Crystal record: RbScIn2Cl6 (R3)

The starting structure is a calculated one from the Alexandria database (agm004961846).

Method
The geometry is from PBEsol (our DFT code, 420 eV cutoff) under symmetry constraints. Values from the hybrid HSE06 (our DFT code) and the machine-learned potential SevenNet-l3i5 follow a separate relaxation.

Computing times, on virtual CPUs of a shared AMD EPYC server
Method | k-points | One run
PBEsol (our DFT code) | 4×4×4 | 36 s on 1 CPU
mBEEF (VASP) | 4×4×4 | not given
DD-r2SCANH (VASP) | 2×2×2 | not given
HSE06 (our DFT code) | 2×2×2 | 56 s on 1 CPU
SevenNet-l3i5 | n/a | under 1 s on 1 CPU
One run is the wall time to compute the 10-atom cell from scratch, at fixed geometry with those k-points, plus any analysis of its bands, orbitals and charges, which differs between methods. One run of DD-r2SCANH (VASP) leaves out the run for its permittivity. Semilocal runs correct the energies, forces and stresses of HSE06 (our DFT code) for a coarse k-mesh, and a single run's time leaves them out.

The HSE06 k-mesh is coarse, which can put its gap about 0.05 eV off.

Structure
The crystal is trigonal (R3). Its primitive cell in JSON:
{"lattice_angstrom": [[3.7988, 2.1933, 6.3131], [-3.7988, 2.1933, 6.3131], [0.0, -4.3865, 6.3131]], "species": ["Cl", "Cl", "Cl", "Cl", "Cl", "Cl", "Sc", "Rb", "In", "In"], "fractional": [[0.1905, 0.3952, 0.7327], [0.3952, 0.7327, 0.1905], [0.7327, 0.1905, 0.3952], [0.6009, 0.3301, 0.8456], [0.3301, 0.8456, 0.6009], [0.8456, 0.6009, 0.3301], [0.509, 0.509, 0.509], [0.9989, 0.9989, 0.9989], [0.7153, 0.7153, 0.7153], [0.2062, 0.2062, 0.2062]]}

Stability
At 0 K, PBEsol finds no imaginary vibration at the zone centre, though HSE06 finds almost no stiffness against one strain.

Properties
Band gap (eV): PBEsol gives 2.79, HSE06 gives 4.30
Formation energy (eV/atom): PBEsol gives −1.605, HSE06 gives −1.716, SevenNet-l3i5 gives −1.623
Volume per atom (Å³): PBEsol gives 31.56, HSE06 gives 33.77, SevenNet-l3i5 gives 34.89
Mean static permittivity: PBEsol gives 12.5

In PBEsol the gap is direct; the valence edge is mainly In s and Cl p; the conduction edge is mainly Sc d. Local-orbital WC in the program SIESTA has no result, as its relaxation didn't settle in 14 steps. Local-orbital LDA in the program CP2K has no result, as its relaxation didn't settle in 14 steps.